Trigonal La2Co3Ga from first principles

La2Co3Ga was built from Sc2Co3Ga (R-3m) by replacing Sc by La.

VASP relaxed the cell in r2SCAN, with PBE PAW potentials (Co, Ga_d, La), a 450 eV cutoff, Gaussian smearing of 0.1 eV. That geometry also served for BEEF-vdW (VASP). A copy was also relaxed with PBEsol (GPAW) and the machine-learned potential MACE-MPA-0.

Computing times, on virtual CPUs of a shared Intel Xeon server
Method | k-points | One run
r2SCAN (VASP) | 9×9×9 | not given
PBEsol (GPAW) | 9×9×9 | 29 min on 2 CPUs
BEEF-vdW (VASP) | 9×9×9 | not given
MACE-MPA-0 | n/a | under 1 s on 1 CPU
PBEsol+DMFT (w2dynamics) | 10×10×10 | not given
One run is the wall time to compute the 6-atom cell from scratch, at fixed geometry with those k-points, plus any analysis of its bands, orbitals and charges, which differs between methods. DMFT's k-points and times are for primitive cells, which can have fewer atoms, and one run covers its bands and all the iterations of its loop.

The properties listed below are for a state with no moment on Co. BEEF-vdW is a GGA with nonlocal correlation for dispersion forces, fitted with surface chemistry in mind. The density of states is a broadened average over interpolated bands, and can be 20% or more from the value at the Fermi level itself.

The crystal is trigonal (R-3m). Its primitive cell in POSCAR format:
La2Co3Ga
1.0
2.7782 1.604 3.7894
-2.7782 1.604 3.7894
0 -3.2079 3.7894
La Co Ga
2 3 1
Direct
0.3596 0.3596 0.3596
0.6404 0.6404 0.6404
0 0 0.5
0.5 0 0
0 0.5 0
0 0 0

Property | r2SCAN | PBEsol | MACE-MPA-0 | BEEF-vdW
Formation energy (eV/atom) | −0.073 | −0.204 | −0.202 | n/a
Volume per atom (Å³) | 16.89 | 16.46 | 17.13 | n/a
Bulk modulus (GPa) | n/a | n/a | 93 | n/a
Density of states at E_F (states/eV per atom) | 0.47 | 0.67 | n/a | 0.55

It has no band gap in r2SCAN, and the states at the Fermi level are mainly Co d. r2SCAN in the program GPAW has no result, as it didn't converge within the allowed steps. Dynamical mean-field theory (PBEsol+DMFT in w2dynamics; U = 7.3 eV and J = 0.88 eV on Co d; no 4f states) describes the paramagnet at 600 K. Such results depend on U and J. The paramagnet is a Fermi liquid. It has a mass enhancement of 1.4 and no large unscreened d moment.

At 0 K, MACE-MPA-0 finds no imaginary vibration in a supercell of 48 atoms.